Relaxed structures: Ti5Co2

Hydrostatic pressure was applied to Ti5Co2. The atoms and the lattice relaxed at each pressure.

Ti5Co2 (C2/c), relaxed in HSE06:
{"group": "C2/c", "cell": {"a": 13.575, "b": 5.563, "c": 5.61, "beta": 92.83}, "sites": [["Co", "8f", 0.1127, 0.2289, 0.0288], ["Ti", "4e", 0, 0.0305, 0.75], ["Ti", "8f", 0.093, 0.3707, 0.4599], ["Ti", "8f", 0.2226, 0.0491, 0.7848]]}

Ti5Co2 (C2/c), relaxed in HSEsol:
{"group": "C2/c", "cell": {"a": 13.471, "b": 5.512, "c": 5.555, "beta": 92.76}, "sites": [["Co", "8f", 0.1129, 0.2287, 0.0285], ["Ti", "4e", 0, 0.0302, 0.75], ["Ti", "8f", 0.0928, 0.3708, 0.4606], ["Ti", "8f", 0.2228, 0.0492, 0.7838]]}

Ti5Co2 (C2/c), at 5 GPa, relaxed in r2SCAN (doubtful: the cell's symmetry or starting geometry may have kept it from a lower structure):
{"group": "C2/c", "cell": {"a": 13.369, "b": 5.596, "c": 5.46, "beta": 90.07}, "sites": [["Co", "8f", 0.1129, 0.2483, 0.5001], ["Ti", "4e", 0, 0.0001, 0.25], ["Ti", "8f", 0.091, 0.3645, 0], ["Ti", "8f", 0.2247, 0.0005, 0.7487]]}

Ti5Co2 (C2/c), at 10 GPa, relaxed in r2SCAN (doubtful: the cell's symmetry or starting geometry may have kept it from a lower structure):
{"group": "C2/c", "cell": {"a": 13.238, "b": 5.552, "c": 5.396, "beta": 90.17}, "sites": [["Co", "8f", 0.1134, 0.2497, 0.4996], ["Ti", "4e", 0, 0.0002, 0.75], ["Ti", "8f", 0.0906, 0.3629, 0.0006], ["Ti", "8f", 0.2256, 0.0029, 0.7448]]}

Ti5Co2 (C2/c), at 10 GPa, relaxed in PBEsol:
{"group": "C2/c", "cell": {"a": 13.058, "b": 5.559, "c": 5.328, "beta": 90.75}, "sites": [["Co", "8f", 0.115, 0.2536, 0.5015], ["Ti", "4e", 0, 0.0016, 0.25], ["Ti", "8f", 0.0898, 0.3607, 0.9995], ["Ti", "8f", 0.2268, 0.001, 0.7389]]}

Ti5Co2 (C2/c), at 10 GPa, relaxed in HSE06 (doubtful: the cell's symmetry or starting geometry may have kept it from a lower structure):
{"group": "C2/c", "cell": {"a": 13.237, "b": 5.513, "c": 5.431, "beta": 90.23}, "sites": [["Co", "8f", 0.1122, 0.2444, 0.0016], ["Ti", "4e", 0, 0.0023, 0.75], ["Ti", "8f", 0.0925, 0.3673, 0.4974], ["Ti", "8f", 0.2225, 0.0047, 0.7528]]}

Ti5Co2 (C2/c), at 10 GPa, relaxed in HSEsol (doubtful: the cell's symmetry or starting geometry may have kept it from a lower structure):
{"group": "C2/c", "cell": {"a": 13.141, "b": 5.468, "c": 5.382, "beta": 90.12}, "sites": [["Co", "8f", 0.1124, 0.2455, 0.0008], ["Ti", "4e", 0, 0.0012, 0.75], ["Ti", "8f", 0.0922, 0.367, 0.4987], ["Ti", "8f", 0.2228, 0.0025, 0.7516]]}

Ti5Co2 (C2/c), at 15 GPa, relaxed in r2SCAN:
{"group": "C2/c", "cell": {"a": 13.087, "b": 5.512, "c": 5.359, "beta": 92.74}, "sites": [["Co", "8f", 0.1159, 0.239, 0.5158], ["Ti", "4e", 0, 0.0148, 0.25], ["Ti", "8f", 0.0894, 0.3661, 0.9866], ["Ti", "8f", 0.2283, 0.0528, 0.2486]]}

Ti5Co2 (C2/c), at 15 GPa, relaxed in PBEsol (doubtful: the cell's symmetry or starting geometry may have kept it from a lower structure):
{"group": "C2/c", "cell": {"a": 12.74, "b": 5.538, "c": 5.334, "beta": 93.18}, "sites": [["Co", "8f", 0.119, 0.2439, 0.5136], ["Ti", "4e", 0, 0.0062, 0.25], ["Ti", "8f", 0.0882, 0.3658, 0.0005], ["Ti", "8f", 0.2299, 0.047, 0.2303]]}

Ti5Co2 (C2/c), at 15 GPa, relaxed in HSE06:
{"group": "C2/c", "cell": {"a": 13.189, "b": 5.442, "c": 5.409, "beta": 92.57}, "sites": [["Co", "8f", 0.1143, 0.2333, 0.5224], ["Ti", "4e", 0, 0.0278, 0.25], ["Ti", "8f", 0.0915, 0.3672, 0.968], ["Ti", "8f", 0.2252, 0.0474, 0.2744]]}

Ti5Co2 (C2/c), at 15 GPa, relaxed in HSEsol:
{"group": "C2/c", "cell": {"a": 13.104, "b": 5.396, "c": 5.364, "beta": 92.57}, "sites": [["Co", "8f", 0.1145, 0.2328, 0.5219], ["Ti", "4e", 0, 0.0272, 0.25], ["Ti", "8f", 0.0912, 0.3676, 0.969], ["Ti", "8f", 0.2255, 0.0477, 0.2725]]}
